Crystal record: Ti3VRu4 (Im-3m)

This crystal was modelled from VRu (P4/mmm) by replacing 75% of the V by Ti in an ordered pattern.

Method
The geometry is from r2SCAN (VASP, 500 eV cutoff) under symmetry constraints. Values from PBEsol (VASP) follow a separate relaxation.

Computing times, on virtual CPUs of a shared Intel Xeon server
Method | k-points | One run
r2SCAN (VASP) | 8×8×8 | 2.2 min on 2 CPUs
PBEsol (VASP) | 8×8×8 | 2.1 min on 1 CPU
r2SCAN-L (VASP) | 8×8×8 | 3.8 min on 1 CPU
One run is the wall time to compute the 8-atom cell from scratch, at fixed geometry with those k-points, plus any analysis of its bands, orbitals and charges, which differs between methods.

The thermal expansion is from quasi-harmonic theory to first order, for the perfect crystal. Against 74 measured crystals, r2SCAN's mean coefficient was typically 10% off, and one time in ten 30% or more. PBEsol's was no worse, at 9% and 21%. The phonons were computed in supercells, with k-meshes of their own and a smearing of 0.3 eV. The heat capacity is that of harmonic phonons and any free electrons at the static lattice, with the work of expansion. Against 65 measured crystals, the heat capacity in r2SCAN or PBEsol was typically 1.5% off, and one time in ten 5% or more.

Structure
The crystal is cubic (Im-3m). Its primitive cell in extended XYZ format, in Å:
8
Lattice="3.0488 3.0488 3.0488 -3.0488 3.0488 -3.0488 -3.0488 3.0488 3.0488" pbc="T T T"
Ti 0 0 0
Ti -3.049 3.049 0
Ti 0 3.049 3.049
V 0 3.049 0
Ru 1.524 1.524 1.524
Ru -1.524 4.573 1.524
Ru -1.524 1.524 1.524
Ru -1.524 1.524 -1.524

Stability
At 0 K, r2SCAN finds no imaginary vibration at the zone centre. Its r2SCAN energy of mixing from VRu and TiRu in the Pm-3m structure is +5 meV/atom.

Properties
Method | Formation energy (eV/atom) | Volume per atom (Å³) | Mean linear thermal expansion coefficient at 300 K (10⁻⁶/K) | Heat capacity at constant pressure at 300 K (J/(K·mol of atoms))
r2SCAN | −0.702 | 14.17 | 6.64 | 23.4
PBEsol | −0.616 | 13.85 | 6.83 | 23.5

It has no band gap in r2SCAN. The hybrid HSE06 in the program VASP has no result, as it failed a test of convergence.